Relaxed structures: ZrFeCo4

In ZrFeCo4, every Co atom was replaced by Mn, Ru, Rh or Pt. Each began in the structure of ZrFeCo4, and the atoms and the lattice relaxed within its symmetry.

ZrFeCo4 (F-43m), spin-polarized, relaxed in r2SCAN (VASP):
{"group": "F-43m", "cell": {"a": 6.733}, "sites": [["Co", "16e", 0.1247, 0.1247, 0.6247], ["Fe", "4c", 0.25, 0.25, 0.25], ["Zr", "4a", 0, 0, 0]]}

ZrFeCo4 (F-43m), spin-polarized, relaxed in GAM (VASP):
{"group": "F-43m", "cell": {"a": 6.808}, "sites": [["Co", "16e", 0.1244, 0.1244, 0.6244], ["Fe", "4c", 0.25, 0.25, 0.25], ["Zr", "4a", 0, 0, 0]]}

ZrFeRu4 (F-43m), spin-polarized, unstable to distortion according to a learned potential, relaxed in r2SCAN (VASP):
{"group": "F-43m", "cell": {"a": 7.212}, "sites": [["Fe", "4c", 0.25, 0.25, 0.25], ["Ru", "16e", 0.1243, 0.1243, 0.6243], ["Zr", "4a", 0, 0, 0]]}

ZrFeRu4 (F-43m), spin-polarized, unstable to distortion according to a learned potential, relaxed in PBEsol (VASP):
{"group": "F-43m", "cell": {"a": 7.145}, "sites": [["Fe", "4c", 0.25, 0.25, 0.25], ["Ru", "16e", 0.1245, 0.1245, 0.6245], ["Zr", "4a", 0, 0, 0]]}

ZrFeRu4 (F-43m), spin-polarized, unstable to distortion according to a learned potential, relaxed in GAM (VASP):
{"group": "F-43m", "cell": {"a": 7.247}, "sites": [["Fe", "4c", 0.25, 0.25, 0.25], ["Ru", "16e", 0.1244, 0.1244, 0.6244], ["Zr", "4a", 0, 0, 0]]}

ZrFeRh4 (F-43m), spin-polarized, unstable to distortion according to a learned potential, relaxed in PBEsol (VASP):
{"group": "F-43m", "cell": {"a": 7.15}, "sites": [["Fe", "4c", 0.25, 0.25, 0.25], ["Rh", "16e", 0.1245, 0.1245, 0.6245], ["Zr", "4a", 0, 0, 0]]}

ZrFeRh4 (F-43m), spin-polarized, unstable to distortion according to a learned potential, relaxed in GAM (VASP):
{"group": "F-43m", "cell": {"a": 7.28}, "sites": [["Fe", "4c", 0.25, 0.25, 0.25], ["Rh", "16e", 0.1245, 0.1245, 0.6245], ["Zr", "4a", 0, 0, 0]]}

ZrFePt4 (F-43m), spin-polarized, unstable to distortion according to a learned potential, relaxed in PBEsol (VASP):
{"group": "F-43m", "cell": {"a": 7.323}, "sites": [["Fe", "4c", 0.25, 0.25, 0.25], ["Pt", "16e", 0.1245, 0.1245, 0.6245], ["Zr", "4a", 0, 0, 0]]}

ZrFePt4 (F-43m), spin-polarized, unstable to distortion according to a learned potential, relaxed in GAM (VASP):
{"group": "F-43m", "cell": {"a": 7.446}, "sites": [["Fe", "4c", 0.25, 0.25, 0.25], ["Pt", "16e", 0.1245, 0.1245, 0.6245], ["Zr", "4a", 0, 0, 0]]}

ZrFeRu4 (F-43m), held on the lattice of ZrFeCo4, spin-polarized, relaxed in r2SCAN (VASP):
{"group": "F-43m", "cell": {"a": 6.732}, "sites": [["Fe", "4c", 0.25, 0.25, 0.25], ["Ru", "16e", 0.1245, 0.1245, 0.6245], ["Zr", "4a", 0, 0, 0]]}

ZrFeRu4 (F-43m), held on the lattice of ZrFeCo4, spin-polarized, relaxed in PBEsol (VASP):
{"group": "F-43m", "cell": {"a": 6.641}, "sites": [["Fe", "4c", 0.25, 0.25, 0.25], ["Ru", "16e", 0.1245, 0.1245, 0.6245], ["Zr", "4a", 0, 0, 0]]}

ZrFeRu4 (F-43m), held on the lattice of ZrFeCo4, spin-polarized, relaxed in GAM (VASP):
{"group": "F-43m", "cell": {"a": 6.808}, "sites": [["Fe", "4c", 0.25, 0.25, 0.25], ["Ru", "16e", 0.1245, 0.1245, 0.6245], ["Zr", "4a", 0, 0, 0]]}
